Trigonal LiBiSSe from first principles

This crystal was built from NaBiSSe (R3m; itself made from NaBiS2 by substitution) by replacing Na by Li.

Method
VASP relaxed the cell in PBEsol, with PBE PAW potentials (Li_sv, S, Se, Bi_d), a 520 eV cutoff, Gaussian smearing of 0.02 eV. That geometry also served for the hybrid HSE06@PBE (GPAW). A copy was also relaxed with the machine-learned potential PET-OMat-S+D3(BJ).

Computing times, on virtual CPUs of a shared server
Method | k-points | One run
PBEsol (VASP) | 8×8×8 | not given
HSE06@PBE (GPAW) | 5×5×5 | 4.1 min on 2 CPUs
PET-OMat-S+D3(BJ) | n/a | under 1 s on 1 CPU
One run is the wall time to compute the 4-atom cell from scratch, at fixed geometry with those k-points, plus any analysis of its bands, orbitals and charges, which differs between methods.

The HSE06@PBE k-mesh misses a band edge, which was reached by a step of 0.13 eV along the PBEsol bands. Spin-orbit coupling is left out of the properties listed below, though the crystal holds Bi. The formation energy's elemental references include the S8 molecule.

Properties
Band gap (eV): PBEsol gives 1.13, HSE06@PBE gives 1.72
Formation energy (eV/atom): PBEsol gives −0.754, PET-OMat-S+D3(BJ) gives −0.818
Volume per atom (Å³): PBEsol gives 22.08, PET-OMat-S+D3(BJ) gives 21.82
Bulk modulus (GPa): PET-OMat-S+D3(BJ) gives 47
Harmonic-mean electron mass (m_e): PBEsol gives 0.214
Harmonic-mean hole mass (m_e): PBEsol gives 0.99

In PBEsol the gap is direct; the valence edge is mainly S p and Se p; the conduction edge is mainly Bi p.

Stability
At 0 K, PET-OMat-S+D3(BJ) finds no imaginary vibration in a supercell of 32 atoms.

Structure
The crystal is trigonal (R3m). Its primitive cell in extended XYZ format, in Å:
4
Lattice="-3.9999 0 0 -1.9999 -3.464 0 1.9999 1.1547 6.375" pbc="T T T"
Li -2 -1.155 3.062
S -4 -2.309 1.727
Se 0 0 4.697
Bi 0 0 0.076